Relaxed structures: SiHBr3

In SiHBr3 at 2 GPa, every Br atom was replaced by F, Cl or I. Each began in the structure of SiHBr3, and the atoms and the lattice relaxed at 2 GPa within its symmetry.

SiHF3 (P63), at 2 GPa, relaxed in HSE06+D3 (VASP):
{"group": "P6_3", "cell": {"a": 5.849, "c": 4.414}, "sites": [["F", "6c", 0.1253, 0.7348, 0.4419], ["H", "2b", "1/3", "2/3", 0.9056], ["Si", "2b", "1/3", "2/3", 0.5798]]}

SiHF3 (P63), at 2 GPa, relaxed in rVV10 (our DFT code):
{"group": "P6_3", "cell": {"a": 5.743, "c": 4.366}, "sites": [["F", "6c", 0.1253, 0.7452, 0.4394], ["H", "2b", "1/3", "2/3", 0.912], ["Si", "2b", "1/3", "2/3", 0.5809]]}

SiHF3 (P63), at 2 GPa, relaxed in r2SCAN+D3(BJ) (our DFT code):
{"group": "P6_3", "cell": {"a": 5.72, "c": 4.326}, "sites": [["F", "6c", 0.1294, 0.7476, 0.4398], ["H", "2b", "1/3", "2/3", 0.9122], ["Si", "2b", "1/3", "2/3", 0.5795]]}

SiHCl3 (P63), at 2 GPa, relaxed in HSE06+D3 (VASP):
{"group": "P6_3", "cell": {"a": 6.683, "c": 5.727}, "sites": [["Cl", "6c", 0.1022, 0.7516, 0.462], ["H", "2b", "1/3", "2/3", 0.8398], ["Si", "2b", "1/3", "2/3", 0.5852]]}

SiHCl3 (P63), at 2 GPa, relaxed in rVV10 (our DFT code):
{"group": "P6_3", "cell": {"a": 6.59, "c": 5.63}, "sites": [["Cl", "6c", 0.0942, 0.7516, 0.4587], ["H", "2b", "1/3", "2/3", 0.8475], ["Si", "2b", "1/3", "2/3", 0.5874]]}

SiHCl3 (P63), at 2 GPa, relaxed in r2SCAN+D3(BJ) (our DFT code):
{"group": "P6_3", "cell": {"a": 6.633, "c": 5.591}, "sites": [["Cl", "6c", 0.0993, 0.7516, 0.4591], ["H", "2b", "1/3", "2/3", 0.8472], ["Si", "2b", "1/3", "2/3", 0.5866]]}

SiHI3 (P63), at 2 GPa, relaxed in HSE06+D3 (VASP):
{"group": "P6_3", "cell": {"a": 7.159, "c": 7.108}, "sites": [["H", "2b", "1/3", "2/3", 0.7879], ["I", "6c", 0.0317, 0.7046, 0.4804], ["Si", "2b", "1/3", "2/3", 0.5818]]}

SiHI3 (P63), at 2 GPa, relaxed in rVV10 (our DFT code):
{"group": "P6_3", "cell": {"a": 7.104, "c": 7.009}, "sites": [["H", "2b", "1/3", "2/3", 0.7903], ["I", "6c", 0.0192, 0.7001, 0.4801], ["Si", "2b", "1/3", "2/3", 0.5804]]}

SiHI3 (P63), at 2 GPa, relaxed in r2SCAN+D3(BJ) (our DFT code):
{"group": "P6_3", "cell": {"a": 7.101, "c": 7.064}, "sites": [["H", "2b", "1/3", "2/3", 0.7871], ["I", "6c", 0.0229, 0.6975, 0.4812], ["Si", "2b", "1/3", "2/3", 0.5804]]}
